CaAlCl5 (C2/c)

This crystal was modelled from CaTiF5 (C2/c) by replacing F by Cl, then replacing Ti by Al.

Method
The geometry is from r2SCAN (500 eV cutoff) under symmetry constraints. Single-point runs followed with the hybrid HSE06. Values from PBEsol and the machine-learned potential MACE-MPA-0 follow a separate relaxation.

Computing times, on virtual CPUs of a shared AMD EPYC server
Method | k-points | One run
r2SCAN | 6×6×4 | 2.7 min on 1 CPU
PBEsol | 6×6×4 | 89 s on 1 CPU
r2SCAN (second run) | 6×6×4 | 68 s on 1 CPU
HISS | 3×3×2 | 88 s on 1 CPU
HSE06 | 6×6×4 | 2.9 min on 8 CPUs
MACE-MPA-0 | n/a | under 1 s on 1 CPU
One run is the wall time to compute the 14-atom cell from scratch, at fixed geometry with those k-points, plus any analysis of its bands, orbitals and charges, which differs between methods.

A machine-learned potential finds that this structure, once disturbed, distorts and gains at least 11 meV per atom.

Structure
The crystal is monoclinic (C2/c). Its primitive cell in fractional coordinates:
a, b, c = 6.629, 6.629, 9.283 Å; α, β, γ = 109.94°, 109.94°, 70.65°
Cl 0.9191 0.0809 0.25
Cl 0.0809 0.9191 0.75
Cl 0.7534 0.3387 0.981
Cl 0.2466 0.6613 0.019
Cl 0.6613 0.2466 0.519
Cl 0.3387 0.7534 0.481
Cl 0.1642 0.2862 0.6245
Cl 0.8358 0.7138 0.3755
Cl 0.7138 0.8358 0.8755
Cl 0.2862 0.1642 0.1245
Ca 0.551 0.449 0.25
Ca 0.449 0.551 0.75
Al 0 0 0
Al 0 0 0.5

Ca has 7 Cl at 2.70 to 2.99 Å; Al has 6 Cl at 2.27 to 2.40 Å.

Properties
Property | Method and value
Band gap (eV) | r2SCAN gives 4.69, HSE06 gives 5.37, PBEsol gives 3.97
Formation energy (eV/atom) | r2SCAN gives −2.093, PBEsol gives −1.881, MACE-MPA-0 gives −1.934
Volume per atom (Å³) | r2SCAN gives 24.98, PBEsol gives 24.42, MACE-MPA-0 gives 26.26
Harmonic-mean electron mass (m_e) | HSE06 gives 0.675, PBEsol gives 0.762

In r2SCAN the gap is direct; the valence edge is mainly Cl p.

Stability
At 0 K, MACE-MPA-0 finds a vibration that is very soft or unstable.